Relaxed structures from a DFT study of Sb on Mg's site in MgF2 (P42/mnm)

They can include metastable forms and reference structures, such as a clean host or a free molecule. Learned potentials proposed many of the starting structures, and made any amorphous part.

A periodic cell (F128Mg63Sb, charge -1), relaxed in r2SCAN:
192
Lattice="-9.2388 -9.2388 0 9.2388 -9.2388 0 0 -9.2388 12.1788" pbc="T T T"
F -1.408 -15.228 0.01
F -6.007 -10.664 0
Sb 9.223 -9.252 0.004
Mg -4.632 -9.24 0.001
F -3.228 -7.833 0.001
F -1.426 -6.01 -0.001
F 3.212 -6.021 0
Mg -0.017 -4.617 0.007
F -3.262 -3.268 0.004
F -1.492 -1.651 0.046
Mg -2.337 -16.144 1.53
Mg 2.336 -16.147 1.54
F -3.725 -14.763 1.53
F 0.919 -14.755 1.534
F -5.491 -12.956 1.491
F 3.71 -12.957 1.535
F -0.891 -12.935 1.51
Mg -6.917 -11.608 1.55
Mg -2.308 -11.554 1.511
Mg 2.319 -11.554 1.514
F 0.912 -10.161 1.504
F 5.515 -10.176 1.519
F -3.685 -10.137 1.506
F -5.529 -8.332 1.53
F -0.909 -8.325 1.507
F 3.713 -8.341 1.516
Mg -2.314 -6.93 1.529
Mg 2.318 -6.939 1.512
F 0.878 -5.594 1.493
F -3.721 -5.542 1.531
Mg 6.879 -11.633 1.592
F -0.914 -3.76 1.575
F -0.975 -17.506 1.827
F -8.296 -10.682 2.395
Mg -0.005 -13.854 3.041
F -3.206 -12.465 3.033
F 1.408 -12.466 3.037
F -1.393 -10.644 3.028
F 3.225 -10.647 3.035
Mg -4.604 -9.257 3.047
Mg 0 -9.243 3.011
Mg 4.628 -9.248 3.043
F 1.413 -7.86 3.025
F -3.222 -7.843 3.046
F 3.224 -6.032 3.038
F -3.266 -17.051 3.066
F 1.408 -17.099 3.055
F 3.211 -15.265 3.067
F -1.44 -15.203 3.061
Mg 4.604 -13.887 3.054
Mg -4.64 -13.84 3.055
F -7.59 -12.826 3.126
F 5.992 -12.508 3.098
F -5.873 -10.733 3.065
F 7.706 -10.611 3.099
F -1.409 -6.03 3.054
Mg 0.038 -4.673 3.061
Mg -0.003 -18.532 3.19
Mg -6.949 -11.557 4.522
F 0.925 -10.167 4.508
F -0.903 -8.332 4.517
Mg 2.319 -6.94 4.549
F 3.702 -17.583 4.562
F -0.917 -17.547 4.648
Mg -2.316 -16.158 4.567
Mg 2.287 -16.196 4.578
F -3.713 -14.766 4.572
F 0.895 -14.78 4.561
F 5.51 -14.79 4.564
F 3.704 -12.958 4.565
F -5.465 -12.92 4.602
F -0.898 -12.941 4.564
F 8.366 -12.928 4.552
Mg -2.31 -11.558 4.553
Mg 2.32 -11.559 4.558
Mg 6.918 -11.564 4.601
F 5.497 -10.175 4.58
F -3.669 -10.13 4.577
F 3.712 -8.338 4.561
Mg -2.313 -6.938 4.584
F 0.853 -5.633 4.606
F 0.92 -19.377 4.787
F -1.374 -10.663 6.05
Mg 0.024 -9.262 6.003
F -1.446 -19.844 6.113
F -3.217 -17.077 6.091
F 1.374 -17.056 6.124
F 5.999 -17.068 6.088
F 3.189 -15.257 6.076
F -6.022 -15.239 6.064
F -1.412 -15.244 6.101
F 7.802 -15.217 6.088
Mg 0 -13.86 6.087
Mg 4.604 -13.874 6.081
Mg -4.609 -13.842 6.09
F -7.8 -12.503 6.08
F -3.191 -12.462 6.094
F 1.41 -12.473 6.074
F 6.02 -12.481 6.107
F -6 -10.65 6.08
F 3.218 -10.642 6.08
Mg -4.62 -9.241 6.086
Mg 4.623 -9.242 6.086
F 1.441 -7.873 6.061
Mg 0.002 -4.622 6.087
Mg -0.029 -18.454 6.174
F -0.931 -8.343 7.396
F 0.91 -10.171 7.527
F -0.851 -22.086 7.563
Mg -2.319 -20.781 7.623
Mg 2.311 -20.781 7.583
F -3.714 -19.386 7.613
F 3.68 -17.581 7.599
F -5.488 -17.542 7.584
Mg -6.912 -16.156 7.569
Mg -2.324 -16.16 7.616
Mg 2.312 -16.161 7.619
Mg 6.944 -16.153 7.639
F -8.37 -14.795 7.617
F -3.709 -14.763 7.605
F 0.898 -14.778 7.609
F 5.451 -14.809 7.568
F 3.712 -12.951 7.601
F -5.512 -12.929 7.608
F -0.895 -12.937 7.613
Mg 2.313 -11.558 7.606
Mg -2.286 -11.523 7.593
F -3.703 -10.141 7.607
F 0.901 -19.386 7.657
F -0.926 -17.55 7.668
F 7.57 -14.878 9.031
Mg -0.001 -9.175 8.986
Mg -0.042 -23.051 9.111
F -3.225 -21.688 9.134
F 1.407 -21.691 9.114
F -1.413 -19.86 9.147
F 3.221 -19.876 9.124
Mg -4.631 -18.469 9.128
Mg 4.611 -18.466 9.123
F -7.676 -17.131 9.061
F -3.226 -17.073 9.138
F 1.395 -17.076 9.144
F 5.924 -17.019 9.114
F -1.411 -15.252 9.135
F 3.206 -15.254 9.14
F -5.997 -15.211 9.075
Mg 0.005 -13.867 9.132
Mg 4.641 -13.879 9.118
Mg -4.609 -13.836 9.117
F -3.213 -12.459 9.101
F 1.437 -12.513 9.114
F 3.259 -10.663 9.109
F -1.417 -10.61 9.121
Mg -0.001 -18.476 9.162
F 8.394 -16.955 9.789
F 0.964 -10.209 10.35
F 0.917 -23.956 10.598
F 3.717 -22.18 10.641
Mg 2.313 -20.79 10.64
F 5.522 -19.396 10.643
Mg -6.889 -16.096 10.576
Mg 6.94 -16.118 10.622
F -3.715 -14.765 10.636
F -0.92 -12.965 10.636
F 3.725 -12.957 10.643
Mg -2.346 -11.583 10.629
Mg 2.333 -11.572 10.644
F -0.88 -22.128 10.679
Mg -2.318 -20.781 10.659
F -3.715 -19.379 10.655
F 0.909 -19.394 10.665
F -0.912 -17.558 10.669
F 3.693 -17.58 10.66
F -5.514 -17.544 10.656
Mg -2.319 -16.165 10.657
Mg 2.309 -16.167 10.66
F 0.892 -14.785 10.663
F 5.494 -14.775 10.677
F 1.474 -26.083 12.121
Mg 0.018 -23.101 12.165
F -3.212 -21.701 12.171
F 1.425 -21.707 12.173
F -1.407 -19.862 12.177
F 3.227 -19.884 12.17
Mg 0 -18.48 12.176
Mg 4.633 -18.479 12.171
F 1.408 -17.099 12.173
F 6.004 -17.052 12.172
F -5.986 -15.224 12.169
Mg -4.625 -13.864 12.175
Mg 4.622 -13.864 12.174
F 1.409 -12.49 12.167

A periodic cell (F128Mg63Sb, charge -3), relaxed in r2SCAN:
192
Lattice="-9.2388 -9.2388 0 9.2388 -9.2388 0 0 -9.2388 12.1788" pbc="T T T"
Mg 0.023 -13.888 0.005
F -3.219 -12.459 0.018
F 3.24 -10.603 -0.001
Mg -4.629 -9.219 0.008
Mg 0.012 -9.25 0.002
Mg 4.793 -9.15 0.013
F 1.394 -7.849 0.015
F -5.974 -5.996 0.006
Mg -4.62 -4.632 0.003
Mg -0.013 -4.608 0.01
F 1.373 -3.172 0.017
Sb -0.736 -0.794 0.071
F 6.781 -8.777 0.462
Mg -2.347 -16.233 1.445
Mg 2.259 -16.231 1.537
F 0.94 -14.719 1.546
F -5.488 -13.04 1.501
F -0.878 -12.908 1.505
F 3.724 -12.943 1.54
Mg -6.791 -11.604 1.546
Mg -2.302 -11.555 1.519
Mg 2.35 -11.527 1.521
F -3.647 -10.124 1.51
F 0.915 -10.149 1.528
F -0.899 -8.34 1.528
F 3.736 -8.332 1.536
Mg -2.295 -6.934 1.531
Mg 2.335 -6.943 1.523
F 0.924 -5.558 1.521
F -3.684 -5.539 1.536
F -3.676 -14.743 1.595
Mg 6.921 -11.61 1.589
F 5.335 -10.37 1.636
F -5.466 -8.323 1.557
F -0.961 -3.87 1.591
F -0.753 -17.018 2.039
F -7.741 -10.11 2.044
Mg 0.04 -18.497 2.91
F 3.242 -15.252 3.05
Mg -0.011 -13.858 3.042
Mg 4.617 -13.875 3.041
F 1.402 -12.448 3.044
F -1.384 -10.639 3.036
F 1.41 -7.85 3.049
F -3.274 -17.083 3.052
F 1.491 -17.059 3.15
Mg -4.592 -13.874 3.08
F -7.755 -12.564 3.061
F 6.038 -12.53 3.126
F -3.206 -12.446 3.066
F -5.697 -10.867 3.143
F 3.149 -10.609 3.099
Mg -4.588 -9.262 3.053
Mg 4.613 -9.276 3.064
Mg 0.01 -9.245 3.059
F -3.197 -7.845 3.055
F -1.366 -6.069 3.075
F 3.224 -6.035 3.057
Mg 0.033 -4.656 3.067
F -1.563 -15 3.154
F 7.815 -10.638 3.225
Mg -2.276 -16.186 4.515
Mg -6.904 -11.551 4.542
F 0.948 -19.416 4.631
F -0.893 -17.562 4.631
F 3.744 -17.581 4.578
Mg 2.335 -16.161 4.58
F -3.744 -14.813 4.615
F 5.527 -14.788 4.568
F 0.925 -14.748 4.577
F -5.537 -13.017 4.614
F 8.351 -12.975 4.587
F -0.856 -12.883 4.591
F 3.703 -12.948 4.561
Mg 2.285 -11.556 4.59
Mg 6.934 -11.565 4.62
Mg -2.287 -11.541 4.565
F 0.892 -10.153 4.587
F 5.495 -10.186 4.607
F -3.625 -10.104 4.599
F -0.904 -8.336 4.577
F 3.704 -8.34 4.583
Mg -2.304 -6.943 4.584
Mg 2.326 -6.941 4.576
F 0.921 -5.562 4.594
F -1.383 -19.879 6.118
Mg -4.618 -18.476 6.095
Mg 0.025 -18.481 6.062
F -3.221 -17.075 6.076
F 1.421 -17.069 6.11
F 6.009 -17.056 6.1
F -6.016 -15.286 6.117
F -1.4 -15.251 6.085
F 3.231 -15.258 6.091
F 7.838 -15.237 6.083
Mg -9.223 -13.856 6.1
Mg -4.616 -13.892 6.11
Mg 0.003 -13.862 6.082
Mg 4.621 -13.854 6.064
F -7.806 -12.478 6.085
F -3.22 -12.48 6.068
F 1.4 -12.462 6.109
F 6.029 -12.466 6.121
F -5.979 -10.664 6.087
F -1.4 -10.648 6.08
F 3.218 -10.638 6.097
Mg -4.603 -9.241 6.09
Mg -0.009 -9.238 6.13
F 1.408 -7.841 6.082
F 3.676 -12.956 7.541
F -0.851 -22.116 7.593
Mg -2.279 -20.759 7.617
Mg 2.322 -20.795 7.596
F 0.93 -19.387 7.612
F -3.641 -19.337 7.584
F -5.52 -17.584 7.622
F -0.897 -17.582 7.609
F 3.678 -17.586 7.586
Mg -6.936 -16.183 7.627
Mg -2.295 -16.186 7.585
Mg 2.322 -16.164 7.615
Mg 6.935 -16.152 7.624
F -3.697 -14.786 7.627
F 0.913 -14.789 7.593
F -8.313 -14.747 7.61
F 5.501 -14.74 7.57
F -5.523 -12.968 7.617
F -0.916 -12.986 7.601
Mg -2.32 -11.567 7.58
Mg 2.29 -11.517 7.64
F -3.723 -10.151 7.602
F 0.919 -10.139 7.579
F -0.925 -8.305 7.57
F 7.731 -15.025 9.008
F -1.407 -10.667 8.985
Mg 0.013 -23.067 9.133
F 1.418 -21.675 9.136
F -3.247 -21.602 9.089
F 3.224 -19.889 9.1
Mg -4.588 -18.498 9.132
Mg 0.017 -18.479 9.126
Mg 4.6 -18.46 9.124
F -3.193 -17.088 9.12
F 1.384 -17.058 9.126
F -7.83 -17.037 9.094
F 5.872 -16.96 9.08
F -6.005 -15.262 9.139
F -1.374 -15.296 9.113
F 3.231 -15.255 9.134
Mg -4.619 -13.874 9.146
Mg 0.021 -13.883 9.123
Mg 4.585 -13.779 9.069
F 1.477 -12.564 9.113
F -3.23 -12.481 9.103
F 3.463 -10.809 9.067
F -1.377 -19.871 9.154
Mg -0.039 -9.23 9.3
F 8.226 -17.148 10.227
F 1.331 -10.168 10.206
F 5.634 -14.481 10.507
F 0.928 -23.962 10.631
F 3.717 -22.186 10.648
F 5.483 -19.383 10.601
F -5.478 -17.571 10.626
F 3.604 -17.647 10.618
Mg -2.296 -16.176 10.648
Mg 6.832 -15.994 10.591
F -3.694 -14.789 10.644
F -0.93 -13.044 10.61
Mg -2.299 -11.549 10.623
F -0.888 -22.153 10.665
Mg -2.316 -20.802 10.665
Mg 2.353 -20.757 10.666
F -3.655 -19.358 10.673
F 0.925 -19.379 10.65
F -0.896 -17.577 10.656
Mg -6.959 -16.208 10.669
Mg 2.316 -16.182 10.663
F 0.911 -14.79 10.668
F 3.699 -13.015 10.684
Mg 2.406 -11.589 10.652
F 5.43 -16.424 11.913
F -1.471 -24.421 12.162
F 1.423 -21.68 12.176
F -5.888 -19.964 12.177
F -1.382 -19.88 12.174
F -3.201 -17.072 12.177
F -7.726 -16.992 12.178
F -1.379 -15.293 12.175
F 3.151 -15.228 12.176
Mg 4.69 -13.979 12.166
F -3.241 -12.528 12.162

A periodic cell (F128Mg63Sb, charge -2, atomic moments summing to 0.5 μB), relaxed in r2SCAN:
192
Lattice="-9.2388 -9.2388 0 9.2388 -9.2388 0 0 -9.2388 12.1788" pbc="T T T"
Mg 0.019 -13.899 0
F -3.216 -12.453 0.008
F -5.961 -10.682 -0.001
Mg -4.633 -9.226 0.003
Mg 0.015 -9.248 0.001
Mg 4.763 -9.168 0.015
F 1.402 -7.847 0.01
F -5.975 -5.994 0.009
Mg -4.62 -4.636 0
Mg 0.002 -4.621 0.003
F 1.377 -3.186 0.017
Sb 8.554 -9.917 0.052
F 6.796 -8.87 0.545
Mg -2.341 -16.24 1.465
Mg 2.27 -16.225 1.532
F 0.927 -14.746 1.547
F -5.481 -13.012 1.503
F -0.887 -12.927 1.497
F 3.733 -12.942 1.536
Mg -2.3 -11.558 1.516
Mg 2.344 -11.538 1.516
F 0.919 -10.154 1.518
F -3.666 -10.134 1.511
F -0.897 -8.336 1.521
F 3.73 -8.344 1.536
Mg -2.295 -6.935 1.521
Mg 2.338 -6.94 1.518
F 0.917 -5.56 1.516
F -3.681 -5.532 1.53
F -3.672 -14.742 1.575
Mg -6.817 -11.607 1.555
Mg 6.868 -11.642 1.57
F 5.315 -10.403 1.634
F -5.479 -8.334 1.554
F -0.929 -3.799 1.569
F -8.015 -10.264 2.012
F -0.764 -17.117 2.054
F 3.239 -15.254 3.045
Mg -0.016 -13.863 3.039
Mg 4.617 -13.881 3.042
F 1.401 -12.462 3.037
F -1.384 -10.638 3.033
Mg 0.015 -9.246 3.039
F -3.194 -7.844 3.045
F 1.414 -7.85 3.043
Mg 0.06 -18.458 3.084
F -3.279 -17.089 3.059
F -1.546 -15.051 3.128
Mg -4.587 -13.873 3.068
F -7.73 -12.602 3.083
F 6.046 -12.539 3.123
F -3.208 -12.444 3.06
F -5.804 -10.78 3.117
F 3.147 -10.619 3.092
F 7.806 -10.627 3.109
Mg -4.587 -9.253 3.054
Mg 4.602 -9.281 3.063
F -1.378 -6.045 3.057
F 3.227 -6.031 3.051
Mg 0.034 -4.652 3.059
F 1.529 -17.105 3.151
Mg -2.291 -16.183 4.527
F 3.76 -17.567 4.587
Mg 2.353 -16.155 4.586
F -3.738 -14.808 4.608
F 0.922 -14.766 4.569
F 5.524 -14.79 4.567
F -5.513 -12.989 4.602
F 3.706 -12.951 4.558
F -0.863 -12.899 4.587
F 8.365 -12.949 4.573
Mg -6.906 -11.564 4.556
Mg 2.285 -11.566 4.576
Mg -2.289 -11.549 4.561
Mg 6.954 -11.545 4.59
F 0.893 -10.159 4.568
F 5.513 -10.178 4.594
F -3.642 -10.122 4.591
F -0.902 -8.33 4.553
F 3.701 -8.344 4.581
Mg -2.304 -6.936 4.569
Mg 2.326 -6.938 4.57
F 0.908 -5.571 4.59
F 0.936 -19.417 4.666
F -0.893 -17.57 4.667
F -1.38 -19.875 6.111
Mg 0.029 -18.477 6.118
F -3.219 -17.082 6.083
F 1.428 -17.072 6.109
F 6.019 -17.066 6.087
F -6.017 -15.276 6.105
F -1.402 -15.256 6.088
F 3.238 -15.248 6.101
F 7.834 -15.236 6.072
Mg -9.225 -13.858 6.093
Mg -4.611 -13.884 6.103
Mg 0.004 -13.872 6.08
Mg 4.631 -13.843 6.065
F -7.81 -12.481 6.095
F -3.211 -12.477 6.075
F 1.402 -12.471 6.098
F 6.039 -12.456 6.094
F -5.984 -10.664 6.092
F -1.396 -10.643 6.079
F 3.215 -10.642 6.085
Mg -4.601 -9.248 6.093
Mg -0.004 -9.236 6.08
Mg 4.62 -9.241 6.091
F 1.409 -7.845 6.079
F -0.92 -8.306 7.542
F -0.875 -22.144 7.598
Mg -2.287 -20.765 7.61
Mg 2.326 -20.799 7.605
F -3.67 -19.358 7.591
F 0.933 -19.391 7.636
F -5.52 -17.578 7.613
F -0.896 -17.577 7.631
F 3.683 -17.592 7.589
Mg -6.929 -16.177 7.618
Mg -2.298 -16.183 7.594
Mg 2.329 -16.166 7.618
Mg 6.923 -16.147 7.604
F -8.317 -14.758 7.606
F -3.702 -14.789 7.622
F 0.914 -14.795 7.591
F 5.523 -14.724 7.574
F -5.522 -12.969 7.615
F -0.905 -12.978 7.601
F 3.701 -12.934 7.553
Mg -2.311 -11.569 7.586
Mg 2.296 -11.533 7.618
F -3.709 -10.154 7.607
F 0.916 -10.139 7.56
F 7.789 -15.129 9.043
F -1.406 -10.672 9.033
Mg 0.013 -23.077 9.131
F 1.415 -21.684 9.137
F -3.243 -21.614 9.092
F -1.379 -19.873 9.147
F 3.235 -19.899 9.11
Mg -4.594 -18.491 9.131
Mg 0.017 -18.479 9.146
Mg 4.605 -18.468 9.127
F -7.831 -17.062 9.097
F -3.196 -17.089 9.124
F 1.392 -17.063 9.129
F 5.873 -16.964 9.061
F -6.01 -15.266 9.134
F -1.38 -15.287 9.119
F 3.235 -15.252 9.133
Mg -4.62 -13.88 9.14
Mg 0.026 -13.888 9.119
Mg 4.593 -13.787 9.082
F 1.477 -12.565 9.097
F -3.227 -12.487 9.104
F 3.341 -10.72 9.092
Mg -0.021 -9.217 9.126
F 8.135 -17.382 10.271
F 1.06 -10.273 10.301
F 5.628 -14.523 10.523
F 0.926 -23.981 10.627
F 3.724 -22.188 10.648
F 5.518 -19.385 10.615
F 3.617 -17.651 10.624
F -5.487 -17.57 10.625
Mg -2.298 -16.177 10.65
Mg 6.843 -16.041 10.586
F -3.693 -14.785 10.645
F -0.915 -13.025 10.615
Mg -2.311 -11.584 10.621
Mg 2.364 -11.578 10.644
F -0.898 -22.173 10.659
Mg -2.312 -20.799 10.66
Mg 2.344 -20.771 10.666
F -3.678 -19.374 10.667
F 0.925 -19.386 10.657
F -0.896 -17.573 10.663
Mg -6.941 -16.194 10.669
Mg 2.325 -16.183 10.661
F 0.917 -14.79 10.662
F 3.707 -12.977 10.675
F 5.487 -16.5 11.937
F -1.431 -24.491 12.151
F 1.424 -21.698 12.175
F -1.385 -19.876 12.172
F 3.24 -19.854 12.172
F -3.205 -17.077 12.176
F -7.711 -17.005 12.169
F -1.384 -15.278 12.175
F 3.177 -15.231 12.171
Mg 4.685 -13.945 12.165
F -3.224 -12.521 12.158

A periodic cell (F128Mg63Sb, atomic moments summing to 0.6 μB), relaxed in r2SCAN:
192
Lattice="-9.2388 -9.2388 0 9.2388 -9.2388 0 0 -9.2388 12.1788" pbc="T T T"
F -1.389 -15.296 0.004
F 3.249 -15.226 -0.001
Mg 0.003 -13.875 0.004
F -3.219 -12.463 0.001
F 1.407 -12.477 0
F 3.227 -10.653 0.002
F 7.653 -10.729 0.01
F -6.048 -10.615 0
F -1.395 -10.643 0.001
Mg 0 -9.239 0.001
Mg 4.623 -9.25 0.004
F 6.049 -7.865 0.003
F -3.228 -7.826 0
F 1.395 -7.837 0.001
F -1.408 -6.003 0.002
F 3.219 -6.017 0.001
Mg -4.62 -4.621 0.001
Mg 4.62 -4.621 0.001
F -3.251 -3.255 0.002
F -3.72 -14.76 1.515
F 0.913 -14.782 1.535
F -0.908 -12.954 1.515
F 3.711 -12.954 1.536
F -5.527 -12.949 1.519
Mg -6.911 -11.557 1.548
Mg -2.309 -11.552 1.516
Mg 2.311 -11.556 1.522
F 0.914 -10.154 1.507
F -3.711 -10.149 1.514
F -5.515 -8.319 1.542
F -0.915 -8.324 1.507
F 3.701 -8.331 1.512
Mg -2.312 -6.923 1.521
Mg 2.307 -6.923 1.516
F -3.714 -5.528 1.536
F 0.908 -5.517 1.516
F -0.919 -3.701 1.529
Mg -2.341 -16.153 1.566
Mg 2.37 -16.117 1.572
Mg 6.858 -11.604 1.582
F 5.51 -10.159 1.551
F -8.281 -10.158 1.874
F -1.046 -17.518 1.997
F -3.221 -12.457 3.036
F 1.402 -12.472 3.037
F -1.399 -10.639 3.028
F 3.219 -10.645 3.041
Mg 0.001 -9.239 3.008
F -3.22 -7.836 3.039
F 1.396 -7.834 3.028
F -1.403 -6.008 3.037
F 3.218 -6.016 3.036
Mg 0.001 -4.614 3.049
F 1.415 -17.06 3.084
F -3.325 -17.008 3.097
F -1.457 -15.185 3.088
F 3.233 -15.246 3.09
Mg -4.62 -13.857 3.051
Mg -0.009 -13.858 3.053
Mg 4.616 -13.862 3.062
F -7.813 -12.489 3.07
F 5.998 -12.478 3.096
F -5.973 -10.669 3.075
F 7.828 -10.68 3.091
Mg -4.608 -9.245 3.052
Mg 4.599 -9.228 3.057
Mg -0.016 -18.472 3.265
F 0.916 -10.156 4.512
F -0.916 -8.322 4.512
F 3.708 -17.574 4.573
Mg -2.33 -16.153 4.59
Mg 2.309 -16.171 4.602
F -3.719 -14.75 4.581
F 0.903 -14.776 4.574
F 5.529 -14.772 4.574
F -5.527 -12.951 4.573
F 3.707 -12.955 4.574
F -0.898 -12.929 4.573
F 8.33 -12.949 4.576
Mg -6.918 -11.557 4.588
Mg -2.31 -11.55 4.552
Mg 2.312 -11.558 4.559
Mg 6.924 -11.553 4.607
F -3.696 -10.143 4.571
F 5.534 -10.139 4.571
F 3.678 -8.343 4.58
Mg -2.312 -6.924 4.558
Mg 2.308 -6.922 4.551
F 0.903 -5.533 4.565
F 0.922 -19.399 4.696
F -0.932 -17.555 4.723
Mg 0.001 -9.237 5.992
F -1.393 -19.887 6.124
F -3.244 -17.059 6.111
F 1.401 -17.084 6.122
F 6.005 -17.068 6.073
F -6.018 -15.254 6.072
F 3.22 -15.263 6.106
F -1.414 -15.238 6.108
F 7.83 -15.247 6.075
Mg -4.621 -13.853 6.091
Mg 0 -13.859 6.091
Mg 4.62 -13.864 6.09
F -7.831 -12.47 6.106
F -3.22 -12.455 6.075
F 1.414 -12.479 6.074
F 6.018 -12.463 6.109
F 3.243 -10.658 6.071
F -6.006 -10.649 6.108
F -1.401 -10.634 6.059
Mg -4.62 -9.24 6.091
Mg 4.619 -9.239 6.091
F 1.393 -7.83 6.057
Mg 0 -4.62 6.091
Mg -0.001 -18.481 6.19
F 0.93 -10.162 7.46
F -0.923 -8.319 7.485
F -0.904 -22.185 7.617
Mg -2.309 -20.796 7.63
Mg 2.311 -20.794 7.624
F -3.678 -19.375 7.601
F -5.535 -17.579 7.61
F 3.696 -17.575 7.611
Mg -6.924 -16.165 7.574
Mg -2.313 -16.16 7.622
Mg 2.31 -16.168 7.629
Mg 6.918 -16.16 7.593
F -8.33 -14.767 7.604
F -3.708 -14.763 7.608
F 0.898 -14.789 7.609
F 5.527 -14.767 7.608
F 3.718 -12.968 7.601
F -5.53 -12.946 7.608
F -0.903 -12.942 7.608
Mg 2.329 -11.564 7.592
Mg -2.309 -11.547 7.58
F -3.708 -10.145 7.609
F 0.915 -19.396 7.669
F -0.917 -17.562 7.67
Mg 0.013 -9.243 8.919
Mg -0.001 -23.104 9.133
F -3.218 -21.702 9.145
F 1.402 -21.709 9.145
F 3.219 -19.882 9.142
Mg -4.599 -18.49 9.124
Mg 4.608 -18.474 9.129
F -3.22 -17.073 9.14
F -7.83 -17.037 9.088
F 5.974 -17.05 9.106
F 3.221 -15.261 9.145
F -5.999 -15.24 9.085
F -1.403 -15.246 9.144
F 7.814 -15.23 9.111
Mg -4.617 -13.856 9.119
Mg 0.009 -13.86 9.128
Mg 4.62 -13.861 9.13
F -3.234 -12.473 9.09
F 1.457 -12.532 9.095
F -1.415 -10.658 9.098
F 3.326 -10.711 9.085
F -1.396 -19.883 9.153
Mg -0.002 -18.479 9.173
F 1.399 -17.079 9.153
F 1.05 -10.196 10.184
F 8.283 -17.56 10.314
F 3.713 -22.19 10.645
F 5.515 -19.401 10.639
F -5.51 -17.56 10.63
Mg 6.913 -16.164 10.634
Mg -6.86 -16.116 10.599
F -3.712 -14.764 10.645
F -0.913 -12.937 10.646
Mg -2.372 -11.603 10.607
Mg 2.343 -11.566 10.615
F 0.92 -24.017 10.653
F -0.908 -22.202 10.666
Mg -2.307 -20.795 10.665
Mg 2.311 -20.794 10.661
F -3.7 -19.387 10.669
F 0.914 -19.393 10.674
F -0.915 -17.563 10.674
F 3.711 -17.569 10.667
Mg -2.311 -16.161 10.659
Mg 2.309 -16.167 10.665
F 0.908 -14.764 10.666
F 5.528 -14.77 10.662
F 3.721 -12.959 10.666
Mg -4.623 -18.468 12.177
F -7.653 -16.995 12.17
Mg -0.004 -13.844 12.177
F 1.39 -12.424 12.177
Sb 0.008 -9.249 12.176
